Relaxed structures: LaAlO3

In LaAlO3, every La atom was replaced by Sc, Y, In or Sb. Each began in the structure of LaAlO3, and the atoms and the lattice relaxed within its symmetry.

LaAlO3 (Pm-3m), relaxed in MS2 (GPAW):
{"group": "Pm-3m", "cell": {"a": 3.786}, "sites": [["Al", "1b", 0.5, 0.5, 0.5], ["La", "1a", 0, 0, 0], ["O", "3c", 0, 0.5, 0.5]]}

ScAlO3 (Pm-3m), unstable to distortion according to a learned potential, relaxed in MS2 (GPAW):
{"group": "Pm-3m", "cell": {"a": 3.621}, "sites": [["Al", "1b", 0.5, 0.5, 0.5], ["O", "3c", 0, 0.5, 0.5], ["Sc", "1a", 0, 0, 0]]}

YAlO3 (Pm-3m), unstable to distortion according to a learned potential, relaxed in MS2 (GPAW):
{"group": "Pm-3m", "cell": {"a": 3.687}, "sites": [["Al", "1b", 0.5, 0.5, 0.5], ["O", "3c", 0, 0.5, 0.5], ["Y", "1a", 0, 0, 0]]}

InAlO3 (Pm-3m), unstable to distortion according to a learned potential, relaxed in MS2 (GPAW):
{"group": "Pm-3m", "cell": {"a": 3.677}, "sites": [["Al", "1b", 0.5, 0.5, 0.5], ["In", "1a", 0, 0, 0], ["O", "3c", 0, 0.5, 0.5]]}

SbAlO3 (Pm-3m), unstable to distortion according to a learned potential, relaxed in MS2 (GPAW):
{"group": "Pm-3m", "cell": {"a": 3.725}, "sites": [["Al", "1b", 0.5, 0.5, 0.5], ["O", "3c", 0, 0.5, 0.5], ["Sb", "1a", 0, 0, 0]]}

SbAlO3 (Pm-3m), unstable to distortion according to a learned potential, relaxed in LDA (CP2K):
{"group": "Pm-3m", "cell": {"a": 3.697}, "sites": [["Al", "1b", 0.5, 0.5, 0.5], ["O", "3c", 0, 0.5, 0.5], ["Sb", "1a", 0, 0, 0]]}

InAlO3 (Pm-3m), held on the lattice of LaAlO3, relaxed in r2SCAN (our DFT code):
{"group": "Pm-3m", "cell": {"a": 3.787}, "sites": [["Al", "1b", 0.5, 0.5, 0.5], ["In", "1a", 0, 0, 0], ["O", "3c", 0, 0.5, 0.5]]}

InAlO3 (Pm-3m), held on the lattice of LaAlO3, relaxed in MS2 (GPAW):
{"group": "Pm-3m", "cell": {"a": 3.786}, "sites": [["Al", "1b", 0.5, 0.5, 0.5], ["In", "1a", 0, 0, 0], ["O", "3c", 0, 0.5, 0.5]]}

InAlO3 (Pm-3m), held on the lattice of LaAlO3, relaxed in LDA (CP2K):
{"group": "Pm-3m", "cell": {"a": 3.745}, "sites": [["Al", "1b", 0.5, 0.5, 0.5], ["In", "1a", 0, 0, 0], ["O", "3c", 0, 0.5, 0.5]]}
